Y2Sc2AlPN4 (Imm2)

Y2Sc2AlPN4 was modelled from Y2Sc2AlN5 (Imm2; itself made from ScN by substitution) by replacing 20% of the N by P in an ordered pattern.

We optimised the atoms and lattice with plane-wave PBEsol in VASP, keeping the symmetry. We then ran SCAN (VASP) on the result. For comparison we relaxed it with the machine-learned potential PET-OMat-S.

Computing times, on virtual CPUs of a shared server
Method | k-points | One run
PBEsol (VASP) | 10×10×10 | 3.4 min on 6 CPUs
SCAN (VASP) | 10×10×10 | 8.4 min on 6 CPUs
PET-OMat-S | n/a | under 1 s on 1 CPU
One run is the wall time to compute the 10-atom cell from scratch, at fixed geometry with those k-points, plus any analysis of its bands, orbitals and charges, which differs between methods.

The formation energy's elemental references include orthorhombic P.

data_Y2Sc2AlPN4
_symmetry_space_group_name_H-M 'Imm2'
_symmetry_Int_Tables_number 44
_cell_length_a 3.425
_cell_length_b 4.541
_cell_length_c 18.335
_cell_angle_alpha 90
_cell_angle_beta 90
_cell_angle_gamma 90
loop_
_atom_site_label
_atom_site_fract_x
_atom_site_fract_y
_atom_site_fract_z
P1 0 0.5 0.0101
N1 0 0.5 0.4023
N2 0.5 0 0.3052
N3 0 0.5 0.2029
N4 0.5 0 0.1307
Al1 0 0 0.9616
Sc1 0 0 0.1945
Sc2 0 0 0.6174
Y1 0 0 0.3876
Y2 0 0 0.7878

Al has 2 N at 2.03 and 2 P at 2.44 Å.

At 0 K, PET-OMat-S finds it unstable, with imaginary vibration at the zone centre (down to 99i cm⁻¹).

Property | Method and value
Band gap (eV) | PBEsol gives 0.00, SCAN gives 0.29
Formation energy (eV/atom) | PBEsol gives −1.484, PET-OMat-S gives −1.409
Volume per atom (Å³) | PBEsol gives 14.26, PET-OMat-S gives 14.79

It has no band gap in PBEsol.